Ce2Co2SnGeH2 (P4mm)

Ce2Co2SnGeH2 was derived from CeCoGeH (P4/nmm) by making a 1 + 1 superlattice of Ge and Si (100) planes, then replacing Si by Sn.

The geometry is from PBEsol (GPAW, 650 eV cutoff) under symmetry constraints. Single-point runs followed with PBEsol+SOC (VASP). Values from the machine-learned potential SevenNet-l3i5 and r2SCAN (VASP) follow a separate relaxation.

Computing times, on virtual CPUs of a shared Intel Xeon server
Method | k-points | One run
PBEsol (GPAW) | 9×9×5 | 86 s on 8 CPUs
PBEsol+SOC (VASP) | 9×9×5 | not given
r2SCAN (VASP) | 9×9×5 | not given
SCAN+rVV10 (VASP) | 9×9×5 | not given
RPA@r2SCAN (VASP) | n/a | not given
SevenNet-l3i5 | n/a | under 1 s on 1 CPU
One run is the wall time to compute the 8-atom cell from scratch, at fixed geometry with those k-points, plus any analysis of its bands, orbitals and charges, which differs between methods. The RPA's time for a cell covers about twenty starts of its program, on the primitive cell and several k-meshes, which count as one run.

The properties listed below are for a state with no moment on Co. The density of states is a broadened average over interpolated bands, and can be 20% or more from the value at the Fermi level itself.

The crystal is tetragonal (P4mm). Its primitive cell in POSCAR format:
Ce2Co2SnGeH2
1.0
-4.0753 0 0
0 0 -4.0753
0 -7.221 0
H Co Sn Ge Ce
2 2 1 1 2
Direct
0 0 0.4964
0.5 0.5 0.4964
0 0 0.018
0.5 0.5 0.018
0 0.5 0.8123
0.5 0 0.1835
0 0.5 0.3184
0.5 0 0.657

Formation energy (eV/atom): PBEsol gives −0.550, SevenNet-l3i5 gives −0.526, r2SCAN gives −0.502
Volume per atom (Å³): PBEsol gives 14.99, SevenNet-l3i5 gives 15.94, r2SCAN gives 15.57
Bulk modulus (GPa): SevenNet-l3i5 gives 83
Density of states at E_F (states/eV per atom): PBEsol gives 1.88, PBEsol+SOC gives 1.69, r2SCAN gives 1.21

It has no band gap in PBEsol, and the states at the Fermi level are mainly Ce f.

At 0 K, SevenNet-l3i5 finds no imaginary vibration in a supercell of 32 atoms. The RPA's numerical error is about 5 meV per atom in a crystal with a clear gap and 15 in one without, or at times three times that, so it doesn't resolve smaller differences. Its formation energies count from magnetic elements whose own energies can be 0.1 to 0.2 eV per atom off. In RPA@r2SCAN (VASP), at the PBEsol geometry and so with some strain energy, this crystal's formation energy from the elements is −0.540 eV/atom.